Relaxed structures: YScIn2N4

A uniaxial stress strained YScIn2N4 along [001]. Positive strain is tensile. The atoms and the rest of the lattice relaxed, so that the only stress is the imposed one.

YScIn2N4 (P4mm), -1% uniaxial strain along [001], relaxed in r2SCAN (VASP):
{"group": "P4mm", "cell": {"a": 3.35, "c": 9.186}, "sites": [["In", "1a", 0, 0, 0.506], ["In", "1b", 0.5, 0.5, 0.7534], ["N", "1a", 0, 0, 0.2401], ["N", "1a", 0, 0, 0.7519], ["N", "1b", 0.5, 0.5, 0.5089], ["N", "1b", 0.5, 0.5, 0.9968], ["Sc", "1a", 0, 0, 0.9929], ["Y", "1b", 0.5, 0.5, 0.25]]}

YScIn2N4 (P4mm), -1% uniaxial strain along [001], relaxed in PBEsol (Quantum ESPRESSO):
{"group": "P4mm", "cell": {"a": 3.331, "c": 9.141}, "sites": [["In", "1a", 0, 0, 0.5056], ["In", "1b", 0.5, 0.5, 0.7544], ["N", "1a", 0, 0, 0.2378], ["N", "1a", 0, 0, 0.7522], ["N", "1b", 0.5, 0.5, 0.5084], ["N", "1b", 0.5, 0.5, 0.998], ["Sc", "1a", 0, 0, 0.9939], ["Y", "1b", 0.5, 0.5, 0.2498]]}

YScIn2N4 (P4mm), -2% uniaxial strain along [001], relaxed in r2SCAN (VASP):
{"group": "P4mm", "cell": {"a": 3.362, "c": 9.094}, "sites": [["In", "1a", 0, 0, 0.5052], ["In", "1b", 0.5, 0.5, 0.7532], ["N", "1a", 0, 0, 0.241], ["N", "1a", 0, 0, 0.7518], ["N", "1b", 0.5, 0.5, 0.5091], ["N", "1b", 0.5, 0.5, 0.9968], ["Sc", "1a", 0, 0, 0.9925], ["Y", "1b", 0.5, 0.5, 0.2503]]}

YScIn2N4 (P4mm), -2% uniaxial strain along [001], relaxed in PBEsol (Quantum ESPRESSO):
{"group": "P4mm", "cell": {"a": 3.343, "c": 9.049}, "sites": [["In", "1a", 0, 0, 0.5048], ["In", "1b", 0.5, 0.5, 0.7541], ["N", "1a", 0, 0, 0.2389], ["N", "1a", 0, 0, 0.7521], ["N", "1b", 0.5, 0.5, 0.5088], ["N", "1b", 0.5, 0.5, 0.998], ["Sc", "1a", 0, 0, 0.9933], ["Y", "1b", 0.5, 0.5, 0.2501]]}

YScIn2N4 (P4mm), -3% uniaxial strain along [001], relaxed in r2SCAN (VASP):
{"group": "P4mm", "cell": {"a": 3.374, "c": 9.001}, "sites": [["In", "1a", 0, 0, 0.5046], ["In", "1b", 0.5, 0.5, 0.7531], ["N", "1a", 0, 0, 0.2418], ["N", "1a", 0, 0, 0.7516], ["N", "1b", 0.5, 0.5, 0.5093], ["N", "1b", 0.5, 0.5, 0.9968], ["Sc", "1a", 0, 0, 0.9922], ["Y", "1b", 0.5, 0.5, 0.2506]]}

YScIn2N4 (P4mm), -3% uniaxial strain along [001], relaxed in PBEsol (Quantum ESPRESSO):
{"group": "P4mm", "cell": {"a": 3.355, "c": 8.956}, "sites": [["In", "1a", 0, 0, 0.5041], ["In", "1b", 0.5, 0.5, 0.7539], ["N", "1a", 0, 0, 0.2397], ["N", "1a", 0, 0, 0.752], ["N", "1b", 0.5, 0.5, 0.5091], ["N", "1b", 0.5, 0.5, 0.9979], ["Sc", "1a", 0, 0, 0.9928], ["Y", "1b", 0.5, 0.5, 0.2505]]}

YScIn2N4 (P4mm), -3% uniaxial strain along [001], other dimensions held, relaxed in r2SCAN (VASP):
{"group": "P4mm", "cell": {"a": 3.339, "c": 9.001}, "sites": [["In", "1a", 0, 0, 0.5045], ["In", "1b", 0.5, 0.5, 0.7532], ["N", "1a", 0, 0, 0.2414], ["N", "1a", 0, 0, 0.7515], ["N", "1b", 0.5, 0.5, 0.509], ["N", "1b", 0.5, 0.5, 0.997], ["Sc", "1a", 0, 0, 0.9927], ["Y", "1b", 0.5, 0.5, 0.2506]]}

YScIn2N4 (P4mm), -3% uniaxial strain along [001], other dimensions held, relaxed in PBEsol (Quantum ESPRESSO):
{"group": "P4mm", "cell": {"a": 3.32, "c": 8.956}, "sites": [["In", "1a", 0, 0, 0.504], ["In", "1b", 0.5, 0.5, 0.7541], ["N", "1a", 0, 0, 0.2393], ["N", "1a", 0, 0, 0.7519], ["N", "1b", 0.5, 0.5, 0.5088], ["N", "1b", 0.5, 0.5, 0.9982], ["Sc", "1a", 0, 0, 0.9933], ["Y", "1b", 0.5, 0.5, 0.2506]]}
